Sn3SiO8 (P3m1)

Sn3SiO8 was derived from SiO2 (P63/mmc) by replacing 75% of the Si by Ge in an ordered pattern, then replacing Ge by Sn.

The geometry is from PBE (GPAW, 800 eV cutoff) under symmetry constraints. Single-point runs followed with the hybrid HSE06@PBE (GPAW). Values from the machine-learned potential SevenNet-l3i5 follow a separate relaxation.

Computing times, on virtual CPUs of a shared server
Method | k-points | One run
PBE (GPAW) | 6×6×3 | 4 min on 4 CPUs
HSE06@PBE (GPAW) | 3×3×2 | 2.8 min on 6 CPUs
SevenNet-l3i5 | n/a | under 1 s on 1 CPU
One run is the wall time to compute the 12-atom cell from scratch, at fixed geometry with those k-points, plus any analysis of its bands, orbitals and charges, which differs between methods.

A machine-learned potential finds that this structure, once disturbed, distorts and gains at least 122 meV per atom.

Method | Band gap (eV) | Formation energy (eV/atom) | Volume per atom (Å³) | Harmonic-mean electron mass (m_e)
PBE | 1.80 | −1.540 | 25.81 | 0.350
HSE06@PBE | 3.66 | n/a | n/a | n/a
SevenNet-l3i5 | n/a | −1.559 | 25.94 | n/a

In PBE the gap is direct; the valence edge is mainly O p; the conduction edge is mainly Sn s and O s.

At 0 K, SevenNet-l3i5 finds it unstable, with imaginary vibration at the zone centre (down to 180i cm⁻¹).

The crystal is trigonal (P3m1). Its primitive cell in extended XYZ format, in Å:
12
Lattice="5.9885 0 0 -2.9943 5.1862 0 0 0 9.9708" pbc="T T T"
O -1.359 2.673 0.083
O 2.994 0.017 4.896
O 1.512 2.584 4.896
O 1.359 2.673 0.083
O 2.994 1.729 7.637
O 0 3.457 2.24
O 4.476 2.584 4.896
O 0 5.027 0.083
Sn 2.994 1.729 9.561
Sn 0 3.457 4.161
Sn 2.994 1.729 5.721
Si 0 3.457 0.61

Si has 4 O at 1.63 to 1.66 Å; Sn has 4 O at 1.89 to 1.95 Å.